Computed properties of Zr3Ti2VCu2 (C2)

Zr3Ti2VCu2 was derived from Ti5VPd2 (P-4m2) by replacing 60% of the Ti by Zr in an ordered pattern, then replacing Pd by Cu.

Method
r2SCAN: meta-GGA DFT (VASP), gave the structure
HSE06: hybrid DFT (VASP), at the r2SCAN geometry
PBEsol: plane-wave DFT (VASP), relaxed for itself
PET-OMat-S: machine-learned potential, relaxed for itself

Computing times, on virtual CPUs of a shared Intel Xeon server
Method | k-points | One run
r2SCAN (VASP) | 7×7×7 | not given
PBEsol (VASP) | 7×7×7 | not given
HSE06 (VASP) | 6×6×6 | not given
PET-OMat-S | n/a | under 1 s on 1 CPU
PBEsol+DMFT (w2dynamics) | 8×8×6 | 6.4 min on 16 CPUs
One run is the wall time to compute the 8-atom cell from scratch, at fixed geometry with those k-points, plus any analysis of its bands, orbitals and charges, which differs between methods. HSE06 (VASP) takes its exact exchange from every second k-point along each axis. DMFT's k-points and times are for primitive cells, which can have fewer atoms, and one run covers its bands and all the iterations of its loop.

r2SCAN tends to overstate a metal's moments. HSE06 tends to make a metal's bands too wide and its moments too large, so a GGA is often nearer to measurement. The density of states is a broadened average over interpolated bands, and can be 20% or more from the value at the Fermi level itself. The spins were started parallel, and another order may lie lower.

Structure
data_Zr3Ti2VCu2
_symmetry_space_group_name_H-M 'C2'
_symmetry_Int_Tables_number 5
_cell_length_a 7.329
_cell_length_b 7.279
_cell_length_c 5.261
_cell_angle_alpha 90
_cell_angle_beta 91.77
_cell_angle_gamma 90
loop_
_atom_site_label
_atom_site_fract_x
_atom_site_fract_y
_atom_site_fract_z
Zr1 0 0.993 0
Zr2 0.1312 0.3779 0.2661
Ti1 0.3808 0.129 0.2579
V1 0 0.9917 0.5
Cu1 0.2499 0.7507 0.2422

Properties
Property | Method and value
Formation energy (eV/atom) | r2SCAN gives 0.029, PBEsol gives 0.022, PET-OMat-S gives 0.048
Spin moment per atom (μB) | r2SCAN gives 0.19, HSE06 gives 0.16, PBEsol gives 0.03
Volume per atom (Å³) | r2SCAN gives 17.53, PBEsol gives 16.70, PET-OMat-S gives 17.47
Bulk modulus (GPa) | PET-OMat-S gives 101
Density of states at E_F (states/eV per atom) | r2SCAN gives 0.89, HSE06 gives 0.43, PBEsol gives 1.12

It has no band gap in r2SCAN. It has none in HSE06 either. Dynamical mean-field theory (PBEsol+DMFT in w2dynamics; U = 3.7 eV and J = 0.57 eV on Ti d; U = 4.9 eV and J = 0.64 eV on V d) describes the paramagnet at 600 K. Such results depend on U and J. The paramagnet is a metal whose quasiparticles are damped, so its mass enhancement is rough. It has a mass enhancement of 1.5 and unscreened d moments of up to 1.2 μB.

Stability
At 0 K, PET-OMat-S finds no imaginary vibration in a supercell of 64 atoms. In r2SCAN it is unstable against its elements.